Ta3TiMo2 (P4/mmm)

This crystal was built from Ta3WMo2 (P4/mmm) by replacing W by Ti.

We optimised the atoms and lattice with plane-wave r2SCAN in our DFT code, keeping the symmetry. For comparison we relaxed it with the hybrid HSE06 (our DFT code).

Computing times, on virtual CPUs of a shared AMD EPYC server
Method | k-points | One run
r2SCAN (our DFT code) | 12×12×4 | 53 s on 1 CPU
SCAN (VASP) | 12×12×4 | not given
HSE06 (our DFT code) | 10×10×3 | 43 s on 4 CPUs
HISS+SOC (our DFT code) | 10×10×3 | 1.7 min on 12 CPUs
One run is the wall time to compute the 6-atom cell from scratch, at fixed geometry with those k-points, plus any analysis of its bands, orbitals and charges, which differs between methods.

The plasma energy is the unscreened one, from the bands' slopes on the Fermi surface, which was sampled on a fine grid of its own, and not on the k-mesh. It is not the plasmon's energy, which is shifted by transitions between bands. Among metals that have been measured, Drude fits to optical data mostly come within 10% of such values for simple and noble metals. They are up to about 40% lower for transition metals and their compounds, and lower still for strongly correlated ones. The mean over directions is a root mean square, and can be far from the value in any one direction: here the values in the basal plane and along c differ by a factor of up to 1.7. Spin-orbit coupling can matter with Ta: in tests on metals with 5d elements, it lowered the plasma energy by 5% typically and 17% at most. The resistivity is only the part that phonons cause in a perfect, ordered crystal, by the Boltzmann equation with harmonic phonons and no thermal expansion. In tests, half of 74 compounds measured 1.1 to 2 times r2SCAN's value, or 1.2 to 2.1 times PBEsol's, in part from their defects. A quarter measured more, carbides often several times as much, and a few about a third less than was computed. Spin-orbit coupling is left out, and can matter with Ta: in tests with Ta, W, Re, Ir and Pt, leaving it out put the resistivity 4 to 36% low. The mean over directions is the inverse of the mean conductivity, and is near a polycrystal's value. HSE06 tends to make a metal's bands too wide and its moments too large, so a GGA is often nearer to measurement.

Formation energy (eV/atom): r2SCAN gives −0.106, HSE06 gives −0.112
Volume per atom (Å³): r2SCAN gives 16.96, HSE06 gives 16.94
Resistivity from phonons at 300 K (mean over directions), in μΩ cm: r2SCAN gives 27.6
Drude plasma energy (mean over directions), in eV: r2SCAN gives 5.70

It has no band gap in r2SCAN, and the states at the Fermi level are mainly Ta d, Mo d and Ti d. It has none in HSE06 or HISS+SOC either.

At 0 K, r2SCAN finds no imaginary vibration in a supercell of 192 atoms.

data_Ta3TiMo2
_symmetry_space_group_name_H-M 'P4/mmm'
_symmetry_Int_Tables_number 123
_cell_length_a 3.228
_cell_length_b 3.228
_cell_length_c 9.771
_cell_angle_alpha 90
_cell_angle_beta 90
_cell_angle_gamma 90
loop_
_atom_site_label
_atom_site_fract_x
_atom_site_fract_y
_atom_site_fract_z
Mo1 0.5 0.5 0.1672
Ta1 0 0 0
Ta2 0 0 0.3219
Ti1 0.5 0.5 0.5